Relaxed structures: Bi2Te2Se

In Bi2Te2Se, one Bi atom in 14 was replaced by Na or Ir. All runs used one cell of 35 atoms, in which the atoms and the lattice relaxed.

Na substituting for Bi in Bi2Te2Se (R-3m), 1 in 14, relaxed in r2SCAN+rVV10:
{"group": "R3", "cell": {"a": 11.347, "c": 30.413}, "sites": [["Bi", "3a", 0, 0, 0.8917], ["Bi", "9b", 0.0474, 0.8087, 0.5584], ["Bi", "9b", 0.0477, 0.8052, 0.348], ["Bi", "9b", 0.1411, 0.4306, 0.8922], ["Bi", "9b", 0.1445, 0.4233, 0.6816], ["Na", "3a", 0, 0, 0.6724], ["Se", "3a", 0, 0, 0.2844], ["Se", "9b", 0.0465, 0.8086, 0.9522], ["Se", "9b", 0.1408, 0.4256, 0.285], ["Te", "3a", 0, 0, 0.0712], ["Te", "3a", 0, 0, 0.5005], ["Te", "9b", 0.0461, 0.8082, 0.7377], ["Te", "9b", 0.0473, 0.8094, 0.1666], ["Te", "9b", 0.1402, 0.4289, 0.0714], ["Te", "9b", 0.1433, 0.4291, 0.5003]]}

Na substituting for Bi in Bi2Te2Se (R-3m), 1 in 14, relaxed in rVV10:
{"group": "R3", "cell": {"a": 11.586, "c": 30.294}, "sites": [["Bi", "3a", 0, 0, 0.8234], ["Bi", "9b", 0.0437, 0.236, 0.49], ["Bi", "9b", 0.054, 0.2432, 0.6984], ["Bi", "9b", 0.1394, 0.7153, 0.0319], ["Bi", "9b", 0.1422, 0.7144, 0.8235], ["Na", "3a", 0, 0, 0.0421], ["Se", "3a", 0, 0, 0.4295], ["Se", "9b", 0.0481, 0.2408, 0.0958], ["Se", "9b", 0.1427, 0.714, 0.4286], ["Te", "3a", 0, 0, 0.2158], ["Te", "3a", 0, 0, 0.6408], ["Te", "9b", 0.0457, 0.2381, 0.3073], ["Te", "9b", 0.0476, 0.2377, 0.8827], ["Te", "9b", 0.1416, 0.713, 0.2167], ["Te", "9b", 0.1437, 0.7124, 0.6411]]}

Ir substituting for Bi in Bi2Te2Se (R-3m), 1 in 14, relaxed in r2SCAN+rVV10:
{"group": "R3", "cell": {"a": 11.318, "c": 30.618}, "sites": [["Bi", "3a", 0, 0, 0.7492], ["Bi", "9b", 0.0495, 0.8128, 0.4179], ["Bi", "9b", 0.0508, 0.8107, 0.2032], ["Bi", "9b", 0.1433, 0.427, 0.5369], ["Bi", "9b", 0.1461, 0.4287, 0.7491], ["Ir", "3a", 0, 0, 0.5317], ["Se", "3a", 0, 0, 0.1415], ["Se", "9b", 0.0493, 0.8086, 0.8091], ["Se", "9b", 0.1687, 0.4624, 0.1503], ["Te", "3a", 0, 0, 0.3588], ["Te", "3a", 0, 0, 0.9285], ["Te", "9b", 0.04, 0.8349, 0.5847], ["Te", "9b", 0.0436, 0.8062, 0.0258], ["Te", "9b", 0.1419, 0.4271, 0.3588], ["Te", "9b", 0.1443, 0.4255, 0.9277]]}

Ir substituting for Bi in Bi2Te2Se (R-3m), 1 in 14, relaxed in rVV10:
{"group": "R3", "cell": {"a": 11.564, "c": 30.275}, "sites": [["Bi", "3a", 0, 0, 0.8237], ["Bi", "9b", 0.0494, 0.2394, 0.6998], ["Bi", "9b", 0.0502, 0.2378, 0.4908], ["Bi", "9b", 0.1441, 0.7172, 0.0335], ["Bi", "9b", 0.146, 0.7164, 0.8217], ["Ir", "3a", 0, 0, 0.0375], ["Se", "3a", 0, 0, 0.43], ["Se", "9b", 0.0397, 0.204, 0.0873], ["Se", "9b", 0.143, 0.7168, 0.429], ["Te", "3a", 0, 0, 0.2154], ["Te", "3a", 0, 0, 0.6399], ["Te", "9b", 0.048, 0.2393, 0.8823], ["Te", "9b", 0.0518, 0.2408, 0.3076], ["Te", "9b", 0.1389, 0.7105, 0.2154], ["Te", "9b", 0.1675, 0.7067, 0.6504]]}
